Tetragonal Pd2InAl from first principles

The starting structure is a calculated one from the Alexandria database (agm001148329).

r2SCAN: meta-GGA DFT (our DFT code), gave the structure
HSE06: hybrid DFT (our DFT code), relaxed for itself

Computing times, on virtual CPUs of a shared Intel Xeon server
Method | k-points | One run
r2SCAN (our DFT code) | 11×11×5 | 32 s on 1 CPU
LAK (VASP) | 11×11×5 | not given
HSE06 (our DFT code) | 9×9×4 | 40 s on 2 CPUs
One run is the wall time to compute the 4-atom cell from scratch, at fixed geometry with those k-points, plus any analysis of its bands, orbitals and charges, which differs between methods.

The plasma energy is the unscreened one, from the bands' slopes on the Fermi surface, which was sampled on a fine grid of its own, and not on the k-mesh. It is not the plasmon's energy, which is shifted by transitions between bands. Among metals that have been measured, Drude fits to optical data mostly come within 10% of such values for simple and noble metals. They are up to about 40% lower for transition metals and their compounds, and lower still for strongly correlated ones. The mean over directions is a root mean square. The resistivity is only the part that phonons cause in a perfect, ordered crystal, by the Boltzmann equation with harmonic phonons and no thermal expansion. In tests, half of 74 compounds measured 1.1 to 2 times r2SCAN's value, or 1.2 to 2.1 times PBEsol's, in part from their defects. A quarter measured more, carbides often several times as much, and a few about a third less than was computed. The mean over directions is the inverse of the mean conductivity, and is near a polycrystal's value. HSE06 tends to make a metal's bands too wide and its moments too large, so a GGA is often nearer to measurement.

data_Pd2InAl
_symmetry_space_group_name_H-M 'P4/mmm'
_symmetry_Int_Tables_number 123
_cell_length_a 3.068
_cell_length_b 3.068
_cell_length_c 6.73
_cell_angle_alpha 90
_cell_angle_beta 90
_cell_angle_gamma 90
loop_
_atom_site_label
_atom_site_fract_x
_atom_site_fract_y
_atom_site_fract_z
Al1 0.5 0.5 0.5
Pd1 0 0 0.2827
In1 0.5 0.5 0

At 0 K, r2SCAN finds no imaginary vibration in a supercell of 128 atoms.

Method | Formation energy (eV/atom) | Volume per atom (Å³) | Resistivity from phonons at 300 K (mean over directions), in μΩ cm | Drude plasma energy (mean over directions), in eV
r2SCAN | −0.738 | 15.84 | 8.6 | 7.50
HSE06 | −0.894 | 15.84 | n/a | n/a

It has no band gap in r2SCAN. It has none in HSE06 either.